Magnetic moments of GdNiAl3 (Pnma)

The starting structure is that of SmNiAl3 (Pnma), with Sm replaced by Gd.

VASP relaxed the atoms and the lattice in PBE+U, with PBE PAW potentials (Al, Ni_pv, Gd), a 520 eV cutoff, Gaussian smearing of 0.1 eV, U = 6 eV on Gd f and 3×7×3 k-points along the computed cell's own vectors. The spins are collinear and spin–orbit coupling is left out, so no moment has an orbital part. An atom's moment is the part within a sphere round it, so the atoms' moments needn't add up to the cell's. In a test, a search of spin orders like the one below ended with antiparallel spins for three in four known antiferromagnets, and with parallel ones for seven in eight ferromagnets.

Computing times, on virtual CPUs of a shared server
Method | k-points | Work | Runs | Total CPU time
PBE+U (VASP) | 3×7×3 | 1 cell of 20 atoms, relaxed | 4 | 12 h
A total includes any relaxation, mostly from another method's geometry, and further runs for band edges, spin states, other properties or references, whose cells and meshes can differ.

The PBE+U formation energy is against the pure elements, each relaxed by the same method, and has no fitted corrections. In a test on known compounds, such values lay typically 0.05 eV per atom from measured enthalpies, and over 0.18 in one case of ten. It doesn't show whether the crystal is stable against other compounds.

The crystal is orthorhombic, Pnma (No. 62), with a = 8.186 Å, b = 4.069 Å, c = 10.706 Å. These and the sites are of the conventional cell, and the computed one has 20 atoms.

Element | Site | Position | Spin moment in PBE+U (μB)
Al | 4c | 0.1424, 3/4, 0.2228 | −0.01
Al | 4c | 0.0551, 1/4, 0.5826 | 0.00
Al | 4c | 0.3829, 1/4, 0.2845 | 0.00
Ni | 4c | 0.1043, 1/4, 0.3560 | 0.02
Gd | 4c | 0.1844, 1/4, 0.0094 | 6.95

Property | Method and value
Net spin moment of the 20-atom cell | PBE+U gives 29.31 μB
Formation energy | PBE+U gives −0.577 eV/atom
Volume | PBE+U gives 17.83 Å³ per atom

In PBE+U the state given has parallel spins, and no gap or one of under 0.1 eV. Its spins started with sizes of 1.5 μB on Ni and 7 μB on Gd. The crystal was first relaxed from a start with the spin of Gd opposed to those of the 3d metals, and two other patterns of signs were then tried at that geometry. The first state is the one given. The nearest other had antiparallel spins that cancel, and lay 9 meV per atom of Gd above it. So small a difference leaves the true order open. The relaxation kept the symmetry of the atoms and their starting spins. Any distortions of under 0.02 Å were then averaged out.

The measured lattice constant b is 4.068 Å (Pukas et al., 2010; one of 2 reports), while PBE+U gives 4.069 Å. The measured lattice constant a is 8.164 Å (Pukas et al., 2010; one of 2 reports), while PBE+U gives 8.186 Å. The measured lattice constant c is 10.6652 Å at 300 K (Nallamuthu et al., 2016; one of 2 reports), while PBE+U gives 10.706 Å.